Relaxed structures: TiNbRu4Al2

In TiNbRu4Al2, one Nb atom in 4 was replaced by Sn or Ta. All runs used one cell of 32 atoms, in which the atoms and the lattice relaxed.

TiNbRu4Al2 (R-3m), relaxed in r2SCAN:
{"group": "R-3m", "cell": {"a": 4.316, "c": 21.133}, "sites": [["Al", "6c", 0, 0, 0.2484], ["Nb", "3a", 0, 0, 0], ["Ru", "6c", 0, 0, 0.1251], ["Ru", "6c", 0, 0, 0.3752], ["Ti", "3b", 0, 0, 0.5]]}

Sn substituting for Nb in TiNbRu4Al2 (R-3m), 1 in 4, relaxed in r2SCAN:
{"group": "R-3m", "cell": {"a": 8.635, "c": 21.183}, "sites": [["Al", "6c", 0, 0, 0.2483], ["Al", "18h", 0.0036, 0.5018, 0.2474], ["Nb", "9e", 0, 0.5, 0], ["Ru", "6c", 0, 0, 0.1253], ["Ru", "6c", 0, 0, 0.3755], ["Ru", "18h", 0.0003, 0.5002, 0.1251], ["Ru", "18h", 0.0005, 0.5002, 0.3753], ["Sn", "3a", 0, 0, 0], ["Ti", "3b", 0, 0, 0.5], ["Ti", "9d", 0, 0.5, 0.5]]}

Sn substituting for Nb in TiNbRu4Al2 (R-3m), 1 in 4, relaxed in PBE:
{"group": "R-3m", "cell": {"a": 8.687, "c": 21.307}, "sites": [["Al", "6c", 0, 0, 0.2485], ["Al", "18h", 0.0039, 0.5019, 0.2475], ["Nb", "9e", 0, 0.5, 0], ["Ru", "6c", 0, 0, 0.1255], ["Ru", "6c", 0, 0, 0.3755], ["Ru", "18h", 0.0003, 0.5001, 0.1251], ["Ru", "18h", 0.0009, 0.5004, 0.3753], ["Sn", "3a", 0, 0, 0], ["Ti", "3b", 0, 0, 0.5], ["Ti", "9d", 0, 0.5, 0.5]]}

Ta substituting for Nb in TiNbRu4Al2 (R-3m), 1 in 4, relaxed in r2SCAN:
{"group": "R-3m", "cell": {"a": 8.632, "c": 21.131}, "sites": [["Al", "6c", 0, 0, 0.2484], ["Al", "18h", 0.0002, 0.5001, 0.7516], ["Nb", "9e", 0, 0.5, 0], ["Ru", "6c", 0, 0, 0.1251], ["Ru", "6c", 0, 0, 0.3752], ["Ru", "18h", 0, 0.5, 0.8749], ["Ru", "18h", 0.0002, 0.5001, 0.6248], ["Ta", "3a", 0, 0, 0], ["Ti", "3b", 0, 0, 0.5], ["Ti", "9d", 0, 0.5, 0.5]]}

Ta substituting for Nb in TiNbRu4Al2 (R-3m), 1 in 4, relaxed in PBE:
{"group": "R-3m", "cell": {"a": 8.682, "c": 21.25}, "sites": [["Al", "6c", 0, 0, 0.2485], ["Al", "18h", 0, 0.5, 0.7515], ["Nb", "9e", 0, 0.5, 0], ["Ru", "6c", 0, 0, 0.1251], ["Ru", "6c", 0, 0, 0.3752], ["Ru", "18h", 0, 0.5, 0.8749], ["Ru", "18h", 0.0001, 0.5, 0.6248], ["Ta", "3a", 0, 0, 0], ["Ti", "3b", 0, 0, 0.5], ["Ti", "9d", 0, 0.5, 0.5]]}
